DyNi3Ga2 (P-62m)

The starting structure is Materials Project mp-1225918.

Method
VASP relaxed the atoms and the lattice in PBE, with PBE PAW potentials (Ni_pv, Ga_d, Dy_3), a 520 eV cutoff, Gaussian smearing of 0.1 eV and 4×4×7 k-points along the computed cell's own vectors. The spins are collinear and spin–orbit coupling is left out, so no moment has an orbital part. An atom's moment is the part within a sphere round it, so the atoms' moments needn't add up to the cell's.

Computing times, on virtual CPUs of a shared server
Method | k-points | Work | Runs | Total CPU time
PBE (VASP) | 4×4×7 | 1 cell of 18 atoms, relaxed | 4 | 2.9 h
A total includes any relaxation, mostly from another method's geometry, and further runs for band edges, spin states, other properties or references, whose cells and meshes can differ.

The 4f electrons of Dy are frozen in the core, as in Dy³⁺, so no computed moment includes theirs. By Hund's rules the free ion has 10 μB, from spin and orbit together, and a crystal's field can lower that. The PBE formation energy is against the pure elements, each relaxed by the same method, and has no fitted corrections. In a test on known compounds, such values lay typically 0.05 eV per atom from measured enthalpies, and over 0.18 in one case of ten. It doesn't show whether the crystal is stable against other compounds.

Structure
The crystal is hexagonal, P-62m (No. 189), with a = 8.766 Å, c = 4.073 Å. These and the sites are of the conventional cell, and the computed one has 18 atoms.

Element | Site | Position | Spin moment in PBE, without the 4f electrons of Dy (μB)
Ni | 6j | 0.2015, 0.3741, 0 | 0.00
Ni | 3g | 0, 0.2911, 1/2 | 0.00
Ga | 3f | 0, 0.4786, 0 | 0.00
Ga | 3g | 0, 0.7282, 1/2 | 0.00
Dy | 2d | 1/3, 2/3, 1/2 | 0.00
Dy | 1a | 0, 0, 0 | 0.00

Results
Property | Method and value
Net spin moment of the 18-atom cell, without the 4f electrons of Dy | PBE gives 0.00 μB
Formation energy | PBE gives −0.560 eV/atom
Volume | PBE gives 15.06 Å³ per atom

In PBE the state given has no atom with a moment of 0.1 μB or more, and no gap or one of under 0.1 eV. Its spins started with sizes of 1.5 μB on Ni. The crystal was first relaxed from a start with parallel spins, and two other patterns of signs were then tried at that geometry. Both ended with much the same moments as the first. An order that wasn't tried may lie lower. The relaxation kept the symmetry of the atoms and their starting spins. Any distortions of under 0.02 Å were then averaged out.